Relaxed structures: EuSi2

In EuSi2, every Eu atom was replaced by Ca, Sr, Ba or La. Each began in the structure of EuSi2, and the atoms and the lattice relaxed within its symmetry.

EuSi2 (I41/amd), spin-polarized, relaxed in PBE (VASP):
{"group": "I4_1/amd", "origin": 2, "cell": {"a": 4.242, "c": 13.702}, "sites": [["Eu", "4b", 0, 0.25, 0.375], ["Si", "8e", 0, 0.25, 0.7906]]}

CaSi2 (I41/amd), relaxed in PBE (VASP):
{"group": "I4_1/amd", "origin": 2, "cell": {"a": 4.291, "c": 13.533}, "sites": [["Ca", "4a", 0, 0.25, 0.875], ["Si", "8e", 0, 0.25, 0.2898]]}

SrSi2 (I41/amd), relaxed in PBE (VASP):
{"group": "I4_1/amd", "origin": 2, "cell": {"a": 4.465, "c": 13.843}, "sites": [["Si", "8e", 0, 0.25, 0.7906], ["Sr", "4b", 0, 0.25, 0.375]]}

BaSi2 (I41/amd), relaxed in PBE (VASP):
{"group": "I4_1/amd", "origin": 2, "cell": {"a": 4.668, "c": 14.173}, "sites": [["Ba", "4a", 0, 0.25, 0.875], ["Si", "8e", 0, 0.25, 0.2921]]}

LaSi2 (I41/amd), relaxed in PBE (VASP):
{"group": "I4_1/amd", "origin": 2, "cell": {"a": 4.343, "c": 13.831}, "sites": [["La", "4a", 0, 0.25, 0.875], ["Si", "8e", 0, 0.25, 0.2898]]}

CaSi2 (I41/amd), held on the lattice of EuSi2, relaxed in PBE (VASP):
{"group": "I4_1/amd", "origin": 2, "cell": {"a": 4.243, "c": 13.702}, "sites": [["Ca", "4b", 0, 0.25, 0.375], ["Si", "8e", 0, 0.25, 0.7907]]}
